Relaxed structures: BiSbSeTe2

Sheets with different numbers of (100) layers were taken from layered BiSbSeTe2, stacked as in the bulk. Indices refer to the conventional cell of the ordered crystal (C2/m). On the hexagonal axes of the simpler crystal in which Sb and Bi aren't told apart, (100) is of the type {0001}. Each sheet stands free in vacuum, and its atoms and in-plane lattice relaxed.

A sheet of BiSbSeTe2 (C2/m), 3 layers, relaxed in PBE+D3(BJ):
30
Lattice="4.2356 0 0 0 7.3442 0 0 0 39.857" pbc="T T F"
Te 2.118 1.165 6.499
Te 0 4.944 6.485
Sb 0 7.329 8.211
Bi 2.118 3.672 8.277
Se 2.118 6.152 10.038
Se 0 2.409 10.082
Bi 0 4.895 11.825
Sb 2.118 1.241 11.893
Te 0 0.044 13.608
Te 2.118 3.631 13.639
Te 2.118 6.159 16.349
Te 0 2.403 16.379
Sb 2.118 1.21 18.091
Bi 0 4.897 18.158
Se 0 0.037 19.909
Se 2.118 3.629 19.948
Bi 2.118 6.113 21.7
Sb 0 2.456 21.766
Te 2.118 1.263 23.478
Te 0 4.851 23.508
Te 0 0.035 26.218
Te 2.118 3.622 26.249
Sb 0 2.425 27.964
Bi 2.118 6.115 28.032
Se 2.118 1.257 29.775
Se 0 4.858 29.819
Sb 2.118 3.681 31.646
Bi 0 7.338 31.58
Te 0 2.5 33.358
Te 2.118 6.066 33.372
